Relaxed structures: Ga6AlAsSb6

In Ga6AlAsSb6, every As atom was replaced by N or P. Each began in the structure of Ga6AlAsSb6, and the atoms and the lattice relaxed within its symmetry.

Ga6AlAsSb6 (Imm2), relaxed in PBEsol (our DFT code):
{"group": "Imm2", "cell": {"a": 4.281, "b": 29.957, "c": 6.042}, "sites": [["Al", "2a", 0, 0, 0.9694], ["As", "2b", 0, 0.5, 0.2478], ["Ga", "4d", 0, 0.1421, 0.0054], ["Ga", "4d", 0, 0.2873, 0.0043], ["Ga", "4d", 0, 0.4334, 0.0049], ["Sb", "4d", 0, 0.0689, 0.2486], ["Sb", "4d", 0, 0.2146, 0.2518], ["Sb", "4d", 0, 0.36, 0.2513]]}

Ga6AlAsSb6 (Imm2), relaxed in GAM (VASP):
{"group": "Imm2", "cell": {"a": 4.414, "b": 30.903, "c": 6.234}, "sites": [["Al", "2a", 0, 0, 0.9732], ["As", "2b", 0, 0.5, 0.2519], ["Ga", "4d", 0, 0.1416, 0.0044], ["Ga", "4d", 0, 0.287, 0.0033], ["Ga", "4d", 0, 0.4337, 0.0054], ["Sb", "4d", 0, 0.0683, 0.2479], ["Sb", "4d", 0, 0.2142, 0.251], ["Sb", "4d", 0, 0.3599, 0.2504]]}

Ga6AlAsSb6 (Imm2), relaxed in r2SCAN+D3(BJ)-ATM (our DFT code):
{"group": "Imm2", "cell": {"a": 4.275, "b": 29.932, "c": 6.038}, "sites": [["Al", "2a", 0, 0, 0.0308], ["As", "2b", 0, 0.5, 0.7521], ["Ga", "4d", 0, 0.1421, 0.9945], ["Ga", "4d", 0, 0.2872, 0.9956], ["Ga", "4d", 0, 0.4334, 0.995], ["Sb", "4d", 0, 0.0689, 0.7517], ["Sb", "4d", 0, 0.2146, 0.7481], ["Sb", "4d", 0, 0.36, 0.7487]]}

Ga6AlAsSb6 (Imm2), relaxed in HISS (our DFT code):
{"group": "Imm2", "cell": {"a": 4.269, "b": 29.88, "c": 6.03}, "sites": [["Al", "2a", 0, 0, 0.9702], ["As", "2b", 0, 0.5, 0.247], ["Ga", "4d", 0, 0.1422, 0.0053], ["Ga", "4d", 0, 0.2872, 0.0042], ["Ga", "4d", 0, 0.4333, 0.0049], ["Sb", "4d", 0, 0.069, 0.2485], ["Sb", "4d", 0, 0.2146, 0.252], ["Sb", "4d", 0, 0.3599, 0.2514]]}

Ga6AlNSb6 (Imm2), unstable to distortion according to a learned potential, relaxed in PBEsol (our DFT code):
{"group": "Imm2", "cell": {"a": 4.13, "b": 29.495, "c": 5.79}, "sites": [["Al", "2a", 0, 0, 0.8793], ["Ga", "4d", 0, 0.1392, 0.0261], ["Ga", "4d", 0, 0.2917, 0.022], ["Ga", "4d", 0, 0.4472, 0.0232], ["N", "2b", 0, 0.5, 0.2355], ["Sb", "4d", 0, 0.0608, 0.2379], ["Sb", "4d", 0, 0.2152, 0.2555], ["Sb", "4d", 0, 0.3681, 0.253]]}

Ga6AlNSb6 (Imm2), unstable to distortion according to a learned potential, relaxed in HSE06 (our DFT code):
{"group": "Imm2", "cell": {"a": 4.166, "b": 29.58, "c": 5.812}, "sites": [["Al", "2a", 0, 0, 0.1064], ["Ga", "4d", 0, 0.1395, 0.979], ["Ga", "4d", 0, 0.2912, 0.9815], ["Ga", "4d", 0, 0.447, 0.9763], ["N", "2b", 0, 0.5, 0.7665], ["Sb", "4d", 0, 0.0618, 0.7594], ["Sb", "4d", 0, 0.2149, 0.7447], ["Sb", "4d", 0, 0.3675, 0.7476]]}

Ga6AlNSb6 (Imm2), unstable to distortion according to a learned potential, relaxed in HISS (our DFT code):
{"group": "Imm2", "cell": {"a": 4.142, "b": 29.352, "c": 5.784}, "sites": [["Al", "2a", 0, 0, 0.8965], ["Ga", "4d", 0, 0.1397, 0.0199], ["Ga", "4d", 0, 0.2909, 0.0177], ["Ga", "4d", 0, 0.4467, 0.0235], ["N", "2b", 0, 0.5, 0.2313], ["Sb", "4d", 0, 0.0622, 0.2414], ["Sb", "4d", 0, 0.2149, 0.2559], ["Sb", "4d", 0, 0.3671, 0.2526]]}

Ga6AlPSb6 (Imm2), relaxed in PBEsol (our DFT code):
{"group": "Imm2", "cell": {"a": 4.257, "b": 29.811, "c": 6.004}, "sites": [["Al", "2a", 0, 0, 0.9556], ["Ga", "4d", 0, 0.1416, 0.008], ["Ga", "4d", 0, 0.2881, 0.0065], ["Ga", "4d", 0, 0.4361, 0.0077], ["P", "2b", 0, 0.5, 0.2469], ["Sb", "4d", 0, 0.0675, 0.2477], ["Sb", "4d", 0, 0.2147, 0.2524], ["Sb", "4d", 0, 0.3616, 0.2515]]}

Ga6AlPSb6 (Imm2), relaxed in GAM (VASP):
{"group": "Imm2", "cell": {"a": 4.374, "b": 30.685, "c": 6.179}, "sites": [["Al", "2a", 0, 0, 0.9555], ["Ga", "4d", 0, 0.1408, 0.0076], ["Ga", "4d", 0, 0.2879, 0.0058], ["Ga", "4d", 0, 0.4371, 0.0097], ["P", "2b", 0, 0.5, 0.25], ["Sb", "4d", 0, 0.0664, 0.2468], ["Sb", "4d", 0, 0.2142, 0.2517], ["Sb", "4d", 0, 0.3617, 0.2506]]}

Ga6AlPSb6 (Imm2), relaxed in r2SCAN+D3(BJ)-ATM (our DFT code):
{"group": "Imm2", "cell": {"a": 4.251, "b": 29.793, "c": 6.001}, "sites": [["Al", "2a", 0, 0, 0.9562], ["Ga", "4d", 0, 0.1416, 0.0079], ["Ga", "4d", 0, 0.2879, 0.0064], ["Ga", "4d", 0, 0.4359, 0.0078], ["P", "2b", 0, 0.5, 0.2468], ["Sb", "4d", 0, 0.0675, 0.2475], ["Sb", "4d", 0, 0.2146, 0.2525], ["Sb", "4d", 0, 0.3614, 0.2514]]}

Ga6AlPSb6 (Imm2), relaxed in HISS (our DFT code):
{"group": "Imm2", "cell": {"a": 4.245, "b": 29.737, "c": 5.994}, "sites": [["Al", "2a", 0, 0, 0.9571], ["Ga", "4d", 0, 0.1416, 0.0077], ["Ga", "4d", 0, 0.2878, 0.0063], ["Ga", "4d", 0, 0.4357, 0.0077], ["P", "2b", 0, 0.5, 0.2458], ["Sb", "4d", 0, 0.0677, 0.2477], ["Sb", "4d", 0, 0.2146, 0.2527], ["Sb", "4d", 0, 0.3612, 0.2515]]}
